Relaxed structures: HfZrTi2N4

One point defect at a time was put into HfZrTi2N4: Ti vacancy (site 2 of 2); N interstitial. The perfect cell has 32 atoms. Its lattice was held, and the atoms relaxed.

HfZrTi2N4 (I-4m2), relaxed in r2SCAN:
{"group": "I-4m2", "cell": {"a": 4.423, "c": 8.806}, "sites": [["Hf", "2c", 0, 0.5, 0.25], ["N", "4e", 0, 0, 0.2445], ["N", "4f", 0, 0.5, 0.5014], ["Ti", "2a", 0, 0, 0], ["Ti", "2d", 0, 0.5, 0.75], ["Zr", "2b", 0, 0, 0.5]]}

A neutral Ti vacancy (site 2 of 2) in HfZrTi2N4 (I-4m2), 32-atom cell, relaxed in r2SCAN:
{"group": "I-42m", "cell": {"a": 6.255, "c": 17.612}, "sites": [["Hf", "4c", 0, 0.5, 0], ["Hf", "4e", 0, 0, 0.253], ["N", "4e", 0, 0, 0.1302], ["N", "4e", 0, 0, 0.3775], ["N", "8h", 0, 0.5, 0.1257], ["N", "8i", 0.2386, 0.2386, 0.5028], ["N", "8i", 0.2499, 0.2499, 0.7479], ["Ti", "2b", 0, 0, 0.5], ["Ti", "4d", 0, 0.5, 0.25], ["Ti", "8i", 0.2489, 0.2489, 0.1223], ["Zr", "8i", 0.2442, 0.2442, 0.878]]}

A neutral Ti vacancy (site 2 of 2) in HfZrTi2N4 (I-4m2), 32-atom cell, relaxed in PBEsol:
{"group": "I-42m", "cell": {"a": 6.215, "c": 17.484}, "sites": [["Hf", "4c", 0, 0.5, 0], ["Hf", "4e", 0, 0, 0.2529], ["N", "4e", 0, 0, 0.1289], ["N", "4e", 0, 0, 0.3781], ["N", "8h", 0, 0.5, 0.1263], ["N", "8i", 0.2393, 0.2393, 0.5031], ["N", "8i", 0.2499, 0.2499, 0.7476], ["Ti", "2b", 0, 0, 0.5], ["Ti", "4d", 0, 0.5, 0.25], ["Ti", "8i", 0.2478, 0.2478, 0.1226], ["Zr", "8i", 0.2451, 0.2451, 0.8776]]}

A neutral N interstitial in HfZrTi2N4 (I-4m2), 32-atom cell, relaxed in r2SCAN:
33
Lattice="4.4227 -4.4227 0 -4.4227 -4.4227 0 -4.4227 0 -8.8062" pbc="T T T"
N -4.412 -6.567 -8.754
N -6.637 -4.351 -8.795
N -2.214 -4.36 -8.795
Hf -4.413 -2.144 -6.803
N -4.436 -4.356 -6.677
N -0.013 -4.355 -6.677
Hf -4.436 -6.567 -6.625
N -2.252 -6.567 -6.604
Ti -6.651 -4.374 -6.574
Ti -2.228 -4.338 -6.574
N -2.242 -2.144 -6.537
N -0.495 -6.567 -4.814
N -2.213 -8.778 -4.426
N -4.434 -6.567 -4.389
Ti -2.416 -6.567 -4.407
Zr 0 -4.461 -4.421
N -2.213 -4.356 -4.426
Zr -4.422 -4.251 -4.421
Ti -2.023 -2.144 -4.409
N -3.922 -2.144 -3.853
N -2.181 -6.567 -2.281
Hf -2.196 -4.354 -2.222
Hf 2.227 -4.357 -2.222
N -2.126 -2.144 -2.208
Ti 0.04 -2.144 -2.164
N -4.412 -4.364 -2.143
N 0.011 -4.347 -2.143
Ti -0.051 -6.567 -1.972
N -0.005 -2.144 -0.118
Ti 0 -8.762 -0.01
Zr -2.202 -6.567 -0.01
Zr 2.206 -6.567 -0.008
Ti 0 -4.372 -0.01

A neutral N interstitial in HfZrTi2N4 (I-4m2), 32-atom cell, relaxed in PBEsol:
33
Lattice="4.3943 -4.3943 0 -4.3943 -4.3943 0 -4.3943 0 -8.7421" pbc="T T T"
N -4.385 -6.525 -8.694
N -6.594 -4.323 -8.721
N -2.2 -4.332 -8.721
Hf -4.383 -2.131 -6.752
Hf -4.405 -6.525 -6.568
N -4.405 -4.328 -6.631
N -0.011 -4.328 -6.631
N -2.23 -6.525 -6.546
Ti -6.606 -4.341 -6.538
Ti -2.212 -4.314 -6.538
N -2.224 -2.131 -6.489
N -0.492 -6.525 -4.768
N -2.199 -8.722 -4.404
Ti -2.401 -6.525 -4.371
Zr 0 -4.426 -4.387
N -2.199 -4.328 -4.404
Zr -4.394 -4.23 -4.387
Ti -2.008 -2.131 -4.382
N -4.407 -6.525 -4.349
N -3.892 -2.131 -3.823
N -2.17 -6.525 -2.264
Hf -2.184 -4.327 -2.201
Hf 2.21 -4.329 -2.201
N -2.119 -2.131 -2.2
Ti 0.036 -2.131 -2.162
N -4.386 -4.333 -2.124
N 0.008 -4.322 -2.124
Ti -0.056 -6.525 -1.959
N -0.005 -2.131 -0.128
Ti 0 -8.71 -0.01
Zr -2.19 -6.525 -0.005
Zr 2.194 -6.525 -0.008
Ti 0 -4.34 -0.01
